Relaxed structures: TaO2

In TaO2, every O atom was replaced by S or Se. Each began in the structure of TaO2, and the atoms and the lattice relaxed within its symmetry.

TaO2 (P21/c), relaxed in MS0 (VASP):
{"group": "P2_1/c", "cell": {"a": 5.68, "b": 4.844, "c": 5.683, "beta": 116.67}, "sites": [["O", "4e", 0.1278, 0.7291, 0.4078], ["O", "4e", 0.406, 0.1973, 0.6099], ["Ta", "4e", 0.2305, 0.0222, 0.2187]]}

TaS2 (P21/c), relaxed in r2SCAN (our DFT code):
{"group": "P2_1/c", "cell": {"a": 6.808, "b": 5.978, "c": 6.842, "beta": 118.86}, "sites": [["S", "4e", 0.1136, 0.7112, 0.3901], ["S", "4e", 0.3997, 0.1797, 0.5959], ["Ta", "4e", 0.2255, 0.0253, 0.1997]]}

TaS2 (P21/c), relaxed in PBEsol (our DFT code):
{"group": "P2_1/c", "cell": {"a": 6.577, "b": 6.065, "c": 6.583, "beta": 117.32}, "sites": [["S", "4e", 0.1291, 0.693, 0.3814], ["S", "4e", 0.386, 0.1572, 0.6129], ["Ta", "4e", 0.2266, 0.0231, 0.2077]]}

TaS2 (P21/c), relaxed in MS0 (VASP):
{"group": "P2_1/c", "cell": {"a": 6.83, "b": 5.952, "c": 6.867, "beta": 119.17}, "sites": [["S", "4e", 0.1104, 0.7149, 0.392], ["S", "4e", 0.4027, 0.1829, 0.592], ["Ta", "4e", 0.2258, 0.026, 0.198]]}

TaSe2 (P21/c), relaxed in r2SCAN (our DFT code):
{"group": "P2_1/c", "cell": {"a": 6.957, "b": 6.421, "c": 7.025, "beta": 118.33}, "sites": [["Se", "4e", 0.1281, 0.6876, 0.3719], ["Se", "4e", 0.3824, 0.1553, 0.6062], ["Ta", "4e", 0.2226, 0.0243, 0.1975]]}

TaSe2 (P21/c), relaxed in PBEsol (our DFT code):
{"group": "P2_1/c", "cell": {"a": 6.749, "b": 6.428, "c": 6.801, "beta": 117.26}, "sites": [["Se", "4e", 0.1407, 0.6763, 0.3644], ["Se", "4e", 0.3722, 0.1446, 0.6185], ["Ta", "4e", 0.224, 0.0202, 0.2049]]}

TaSe2 (P21/c), relaxed in MS0 (VASP):
{"group": "P2_1/c", "cell": {"a": 6.966, "b": 6.409, "c": 7.028, "beta": 118.53}, "sites": [["Se", "4e", 0.1242, 0.6937, 0.3752], ["Se", "4e", 0.3857, 0.1573, 0.6028], ["Ta", "4e", 0.2232, 0.0243, 0.1967]]}
